Relaxed structures: AgCu6In

In AgCu6In, one Cu atom in 18 (site 1 of 2) was replaced by Mn, Fe or Pd. All runs used one cell of 24 atoms, in which the atoms and the lattice relaxed.

AgCu6In (P-6m2), relaxed in r2SCAN+D3(BJ):
{"group": "P-6m2", "cell": {"a": 5.31, "c": 4.278}, "sites": [["Ag", "1a", 0, 0, 0], ["Cu", "3j", 0.5087, 0.0174, 0], ["Cu", "3k", 0.3472, 0.1736, 0.5], ["In", "1d", "1/3", "2/3", 0.5]]}

Mn substituting for Cu (site 1 of 2) in AgCu6In (P-6m2), 1 in 18, spin-polarized, relaxed in r2SCAN:
24
Lattice="5.3647 0.0072 4.3411 -2.6761 4.6496 4.3411 -2.6883 -4.6564 4.3408" pbc="T T T"
Mn -1.267 -2.373 4.341
Cu -2.675 0.049 4.332
Cu 2.701 0.117 4.327
Ag 0.025 0.017 4.373
Cu -1.427 2.252 4.355
In 2.648 -1.527 6.445
Cu -1.315 -3.856 6.53
Cu 1.26 -3.823 6.503
Cu -0.021 -1.617 6.542
Cu -3.974 0.82 6.481
Cu -1.423 0.814 6.52
Cu 1.412 0.824 6.521
Cu 3.992 0.8 6.512
Cu 2.681 3.021 6.502
Cu -2.683 3.06 6.493
In 0.003 3.103 6.512
In -2.718 -1.536 6.578
Cu -1.254 -2.363 8.697
Cu 1.296 -2.357 8.691
Ag 0.005 -0.002 8.682
Cu -2.665 0.056 8.708
Cu -1.381 2.281 8.656
Cu 1.42 2.268 8.667
Ag 2.686 4.627 8.65

Mn substituting for Cu (site 1 of 2) in AgCu6In (P-6m2), 1 in 18, spin-polarized, relaxed in PBEsol:
24
Lattice="5.3275 0.0038 4.3087 -2.6605 4.6156 4.3087 -2.6689 -4.6226 4.311" pbc="T T T"
Mn -1.265 -2.352 4.31
Cu -2.658 0.046 4.302
Ag 0.018 0.012 4.331
Cu 2.678 0.104 4.299
Cu -1.412 2.243 4.319
In 2.639 -1.527 6.412
Cu -3.95 0.808 6.448
Cu -1.305 -3.826 6.474
Cu 1.265 -3.809 6.46
Cu -0.017 -1.603 6.481
In -2.688 -1.53 6.517
Cu -1.399 0.801 6.469
Cu 1.39 0.807 6.471
Cu 3.959 0.793 6.463
Cu -2.669 3.035 6.455
Cu 2.663 3.011 6.456
In 0.002 3.078 6.463
Cu -1.248 -2.348 8.631
Cu 1.289 -2.341 8.627
Ag 0 -0.003 8.619
Cu -2.659 0.064 8.639
Cu -1.388 2.267 8.599
Cu 1.407 2.251 8.607
Ag 2.665 4.597 8.596

Fe substituting for Cu (site 1 of 2) in AgCu6In (P-6m2), 1 in 18, spin-polarized, relaxed in r2SCAN:
24
Lattice="5.3405 0.0226 4.3324 -2.6507 4.6363 4.3324 -2.6899 -4.6591 4.3325" pbc="T T T"
Fe -1.298 -2.357 4.333
Cu -2.645 0.016 4.325
Cu 2.697 0.128 4.32
Cu -1.413 2.236 4.345
Ag 0.032 0.01 4.354
In 2.634 -1.527 6.433
Cu -1.316 -3.838 6.507
Cu 1.256 -3.829 6.492
Cu -0.027 -1.622 6.517
Cu -3.949 0.811 6.48
Cu -1.397 0.804 6.505
Cu 1.405 0.826 6.507
Cu 3.976 0.811 6.499
Cu -2.675 3.036 6.49
Cu 2.677 3.029 6.491
In 0.001 3.106 6.499
In -2.701 -1.541 6.565
Cu -1.414 2.278 8.644
Cu 1.418 2.262 8.646
Ag 2.697 4.626 8.643
Cu -1.25 -2.359 8.684
Cu 1.314 -2.354 8.673
Ag 0.006 -0.004 8.665
Cu -2.68 0.085 8.686

Fe substituting for Cu (site 1 of 2) in AgCu6In (P-6m2), 1 in 18, spin-polarized, relaxed in PBEsol:
24
Lattice="5.3194 -0.0018 4.293 -2.6612 4.6059 4.293 -2.6629 -4.6122 4.2989" pbc="T T T"
Fe -1.273 -2.342 4.297
Cu 1.244 -2.34 4.284
Cu -2.657 0.041 4.291
Ag 0.008 0.004 4.308
Cu 2.669 0.092 4.29
Cu -1.408 2.246 4.298
Cu -1.293 -3.817 6.443
Cu 1.268 -3.811 6.444
Cu -0.01 -1.604 6.445
In 2.652 -1.541 6.409
Cu -3.942 0.802 6.442
Cu -1.392 0.799 6.443
Cu 1.385 0.795 6.447
Cu 3.945 0.79 6.44
Cu -2.667 3.019 6.444
Cu 2.661 3.005 6.434
In 0.001 3.067 6.44
In -2.665 -1.536 6.477
Cu -1.245 -2.348 8.597
Cu 1.291 -2.336 8.596
Ag -0.011 -0.001 8.59
Cu -2.677 0.084 8.602
Cu 1.405 2.241 8.583
Ag 2.657 4.593 8.573

Pd substituting for Cu (site 1 of 2) in AgCu6In (P-6m2), 1 in 18, relaxed in r2SCAN:
24
Lattice="5.3645 0.0286 4.3166 -2.6575 4.6601 4.3166 -2.706 -4.6869 4.3153" pbc="T T T"
Pd -1.343 -2.349 4.316
Ag 0.042 0.026 4.327
Cu -2.669 0.098 4.315
Cu 2.703 0.11 4.313
Cu -1.401 2.264 4.32
In 2.651 -1.524 6.45
Cu -3.967 0.793 6.447
Cu -1.298 -3.871 6.495
Cu 1.266 -3.849 6.469
In -2.718 -1.56 6.499
Cu -0.011 -1.618 6.501
Cu -1.397 0.802 6.479
Cu 1.413 0.838 6.481
Cu 3.986 0.825 6.475
Cu -2.66 3.034 6.453
Cu 2.688 3.046 6.468
In 0.01 3.121 6.475
Cu -1.279 -2.376 8.637
Cu 1.239 -2.395 8.633
Ag 0.014 -0.007 8.632
Cu -2.661 0.056 8.637
Cu -1.378 2.279 8.628
Cu 1.42 2.298 8.628
Ag 2.706 4.64 8.623

Pd substituting for Cu (site 1 of 2) in AgCu6In (P-6m2), 1 in 18, relaxed in PBEsol:
24
Lattice="5.3312 0.0276 4.2962 -2.6417 4.6308 4.2962 -2.6879 -4.6555 4.2941" pbc="T T T"
Pd -1.334 -2.333 4.295
Ag 0.041 0.026 4.304
Cu -2.653 0.093 4.295
Cu 2.685 0.106 4.292
Cu -1.39 2.253 4.3
Cu 1.266 -3.829 6.438
In 2.636 -1.514 6.418
Cu -3.95 0.784 6.419
Cu -1.38 0.794 6.447
Cu 1.396 0.829 6.45
Cu 3.966 0.817 6.444
Cu -2.644 3.022 6.426
Cu 2.671 3.036 6.438
In 0.009 3.101 6.444
Cu -1.295 -3.848 6.46
Cu -0.01 -1.598 6.467
In -2.7 -1.549 6.468
Cu -1.272 -2.358 8.594
Cu 1.237 -2.376 8.591
Ag 0.015 -0.006 8.591
Cu -2.645 0.056 8.595
Cu -1.369 2.267 8.587
Cu 1.408 2.284 8.587
Ag 2.688 4.61 8.584

Pd substituting for Cu (site 1 of 2) in AgCu6In (P-6m2), 1 in 18, relaxed in r2SCAN+D3(BJ):
24
Lattice="5.3226 0.0216 4.2887 -2.6426 4.6203 4.2887 -2.6795 -4.641 4.2881" pbc="T T T"
Pd -1.329 -2.327 4.288
Ag 0.039 0.029 4.299
Cu -2.653 0.092 4.288
Cu 2.679 0.102 4.284
Cu -1.391 2.249 4.293
Cu 1.262 -3.816 6.428
In 2.636 -1.516 6.405
Cu -3.942 0.783 6.406
Cu -1.386 0.795 6.437
Cu 1.398 0.823 6.44
Cu 3.955 0.811 6.433
Cu -2.64 3.014 6.412
Cu 2.666 3.02 6.426
In 0.01 3.089 6.433
Cu -1.287 -3.84 6.453
Cu -0.006 -1.597 6.459
In -2.691 -1.546 6.461
Cu -1.267 -2.352 8.582
Cu 1.237 -2.367 8.578
Ag 0.008 -0.004 8.577
Cu -2.645 0.053 8.583
Cu -1.368 2.265 8.571
Cu 1.404 2.274 8.572
Ag 2.674 4.594 8.567
